Computed properties of Mg6Zn2Se5STe2 (Fmm2)

Mg6Zn2Se5STe2 was built from Cd3ZnSe3Te (Pmm2; itself made from CdSe by substitution) by replacing Cd by Mg, then replacing 16.7% of the Se by S in an ordered pattern.

Method
We optimised the atoms and lattice with plane-wave HSE06 in VASP, keeping the symmetry. For comparison we relaxed it with r2SCAN (VASP) and the machine-learned potential SevenNet-0.

Computing times, on virtual CPUs of a shared Intel Xeon server
Method | k-points | One run
HSE06 (VASP) | 3×3×3 | 7.7 min on 16 CPUs
r2SCAN (VASP) | 4×4×4 | 4.1 min on 6 CPUs
LMBJ (VASP) | 4×4×4 | 9 min on 1 CPU
B1WC (VASP) | 2×2×2 | 4.5 min on 4 CPUs
SevenNet-0 | n/a | under 1 s on 1 CPU
One run is the wall time to compute the 16-atom cell from scratch, at fixed geometry with those k-points, plus any analysis of its bands, orbitals and charges, which differs between methods. Semilocal runs correct the energies, forces and stresses of HSE06 (VASP) for a coarse k-mesh, and a single run's time leaves them out.

Spin-orbit coupling is left out of the properties listed below, though the crystal holds Te. The formation energy's elemental references include the S8 molecule. The HSE06 k-mesh is coarse, which can put its gap about 0.05 eV off.

Properties
Property | Method and value
Band gap (eV) | HSE06 gives 2.47, r2SCAN gives 2.12
Formation energy (eV/atom) | HSE06 gives −1.194, r2SCAN gives −1.227, SevenNet-0 gives −1.055
Volume per atom (Å³) | HSE06 gives 26.55, r2SCAN gives 26.41, SevenNet-0 gives 27.20
Bulk modulus (GPa) | SevenNet-0 gives 45

PBEsol in the program VASP disagrees on the band gap, giving 1.47 eV.

Stability
At 0 K, SevenNet-0 finds no imaginary vibration in a supercell of 64 atoms.

Structure
data_Mg6Zn2Se5STe2
_symmetry_space_group_name_H-M 'Fmm2'
_symmetry_Int_Tables_number 42
_cell_length_a 8.419
_cell_length_b 8.481
_cell_length_c 23.795
_cell_angle_alpha 90
_cell_angle_beta 90
_cell_angle_gamma 90
loop_
_atom_site_label
_atom_site_fract_x
_atom_site_fract_y
_atom_site_fract_z
Zn1 0.2526 0 0.2565
S1 0 0 0.0581
Se1 0 0 0.5589
Se2 0.25 0.25 0.4381
Se3 0 0 0.8151
Se4 0 0 0.3134
Mg1 0 0.2415 0.1168
Mg2 0.2567 0 0.4993
Mg3 0 0.2477 0.3756
Te1 0.25 0.25 0.191